Relaxed structures: TiMo3CN3

The amount of W in TiMo3CN3 was varied, by putting it in place of one Mo atom (site 1 of 3) in cells of 32 and 16 atoms. In each cell the atoms and the lattice relaxed.

TiMo3CN3 (P3m1), relaxed in r2SCAN (VASP):
{"group": "P3m1", "cell": {"a": 2.874, "c": 11.321}, "sites": [["C", "1a", 0, 0, 0.1245], ["Mo", "1b", "1/3", "2/3", 0.0048], ["Mo", "1b", "1/3", "2/3", 0.4972], ["Mo", "1b", "1/3", "2/3", 0.7495], ["N", "1a", 0, 0, 0.3755], ["N", "1c", "2/3", "1/3", 0.6304], ["N", "1c", "2/3", "1/3", 0.8667], ["Ti", "1b", "1/3", "2/3", 0.2513]]}

W substituting for Mo (site 1 of 3) in TiMo3CN3 (P3m1), 8.33% W, relaxed in r2SCAN (VASP):
{"group": "P3m1", "cell": {"a": 5.756, "c": 11.322}, "sites": [["C", "1b", "1/3", "2/3", 0.1219], ["C", "3d", 0.3325, 0.1663, 0.1255], ["Mo", "1a", 0, 0, 0.0043], ["Mo", "1a", 0, 0, 0.4964], ["Mo", "3d", 0.0145, 0.5072, 0.4972], ["Mo", "3d", 0.5007, 0.0014, 0.7495], ["Mo", "3d", 0.5061, 0.0121, 0.0055], ["N", "1b", "1/3", "2/3", 0.3714], ["N", "1c", "2/3", "1/3", 0.6277], ["N", "1c", "2/3", "1/3", 0.8668], ["N", "3d", 0.1652, 0.3304, 0.6313], ["N", "3d", 0.1659, 0.3319, 0.8662], ["N", "3d", 0.3342, 0.1671, 0.3773], ["Ti", "1a", 0, 0, 0.251], ["Ti", "3d", 0.0001, 0.5, 0.2512], ["W", "1a", 0, 0, 0.7494]]}

W substituting for Mo (site 1 of 3) in TiMo3CN3 (P3m1), 8.33% W, relaxed in PBE (VASP):
{"group": "P3m1", "cell": {"a": 5.763, "c": 11.356}, "sites": [["C", "1b", "1/3", "2/3", 0.1235], ["C", "3d", 0.3333, 0.1666, 0.1249], ["Mo", "1a", 0, 0, 0.0053], ["Mo", "1a", 0, 0, 0.4963], ["Mo", "3d", 0.0047, 0.5023, 0.4972], ["Mo", "3d", 0.5005, 0.001, 0.7494], ["Mo", "3d", 0.5021, 0.0043, 0.0049], ["N", "1b", "1/3", "2/3", 0.3746], ["N", "1c", "2/3", "1/3", 0.6287], ["N", "1c", "2/3", "1/3", 0.8673], ["N", "3d", 0.1654, 0.3308, 0.6307], ["N", "3d", 0.1658, 0.3317, 0.8662], ["N", "3d", 0.3339, 0.1669, 0.3766], ["Ti", "1a", 0, 0, 0.2513], ["Ti", "3d", 0.5001, 0.0001, 0.2513], ["W", "1a", 0, 0, 0.7495]]}

W substituting for Mo (site 1 of 3) in TiMo3CN3 (P3m1), 16.7% W, relaxed in r2SCAN (VASP):
16
Lattice="1.4378 -2.4903 0 -2.8756 0 0 0 0 -22.6828" pbc="T T T"
N 0 -1.66 -21.167
Mo -1.438 -0.83 -19.84
N 0 -1.66 -18.493
Mo -1.438 -0.83 -16.99
N 0 0 -15.615
Ti -1.438 -0.83 -14.207
C 0 0 -12.773
Mo -1.438 -0.83 -11.424
N 0 -1.66 -9.814
W -1.438 -0.83 -8.497
N 0 -1.66 -7.166
Mo -1.438 -0.83 -5.612
N 0 0 -4.246
Ti -1.438 -0.83 -2.832
C 0 0 -1.4
Mo -1.438 -0.83 -0.045

W substituting for Mo (site 1 of 3) in TiMo3CN3 (P3m1), 16.7% W, relaxed in PBE (VASP):
16
Lattice="1.4415 -2.4967 0 -2.883 0 0 0 0 -22.7312" pbc="T T T"
N 0 -1.664 -21.214
Mo -1.441 -0.832 -19.882
N 0 -1.664 -18.527
Mo -1.441 -0.832 -17.028
N 0 0 -15.654
Ti -1.441 -0.832 -14.238
C 0 0 -12.799
Mo -1.441 -0.832 -11.447
N 0 -1.664 -9.839
W -1.441 -0.832 -8.515
N 0 -1.664 -7.174
Mo -1.441 -0.832 -5.625
N 0 0 -4.261
Ti -1.441 -0.832 -2.837
C 0 0 -1.401
Mo -1.441 -0.832 -0.042
